Relaxed structures: ScAg

In ScAg, every Ag atom was replaced by Cu or Pt. Each began in the structure of ScAg, and the atoms and the lattice relaxed within its symmetry.

ScAg (Pm-3m), relaxed in revPBE (ABINIT):
{"group": "Pm-3m", "cell": {"a": 3.468}, "sites": [["Ag", "1a", 0, 0, 0], ["Sc", "1b", 0.5, 0.5, 0.5]]}

ScAg (Pm-3m), relaxed in MS2 (GPAW):
{"group": "Pm-3m", "cell": {"a": 3.407}, "sites": [["Ag", "1a", 0, 0, 0], ["Sc", "1b", 0.5, 0.5, 0.5]]}

ScCu (Pm-3m), relaxed in PBEsol (VASP):
{"group": "Pm-3m", "cell": {"a": 3.214}, "sites": [["Cu", "1a", 0, 0, 0], ["Sc", "1b", 0.5, 0.5, 0.5]]}

ScCu (Pm-3m), relaxed in revPBE (ABINIT):
{"group": "Pm-3m", "cell": {"a": 3.285}, "sites": [["Cu", "1a", 0, 0, 0], ["Sc", "1b", 0.5, 0.5, 0.5]]}

ScCu (Pm-3m), relaxed in MS2 (GPAW):
{"group": "Pm-3m", "cell": {"a": 3.233}, "sites": [["Cu", "1a", 0, 0, 0], ["Sc", "1b", 0.5, 0.5, 0.5]]}

ScPt (Pm-3m), relaxed in revPBE (ABINIT):
{"group": "Pm-3m", "cell": {"a": 3.322}, "sites": [["Pt", "1a", 0, 0, 0], ["Sc", "1b", 0.5, 0.5, 0.5]]}

ScPt (Pm-3m), relaxed in MS2 (GPAW):
{"group": "Pm-3m", "cell": {"a": 3.278}, "sites": [["Pt", "1a", 0, 0, 0], ["Sc", "1b", 0.5, 0.5, 0.5]]}

ScPt (Pm-3m), held on the lattice of ScAg, relaxed in PBEsol (VASP):
{"group": "Pm-3m", "cell": {"a": 3.385}, "sites": [["Pt", "1a", 0, 0, 0], ["Sc", "1b", 0.5, 0.5, 0.5]]}

ScPt (Pm-3m), held on the lattice of ScAg, relaxed in revPBE (ABINIT):
{"group": "Pm-3m", "cell": {"a": 3.468}, "sites": [["Pt", "1a", 0, 0, 0], ["Sc", "1b", 0.5, 0.5, 0.5]]}

ScPt (Pm-3m), held on the lattice of ScAg, relaxed in MS2 (GPAW):
{"group": "Pm-3m", "cell": {"a": 3.407}, "sites": [["Pt", "1a", 0, 0, 0], ["Sc", "1b", 0.5, 0.5, 0.5]]}
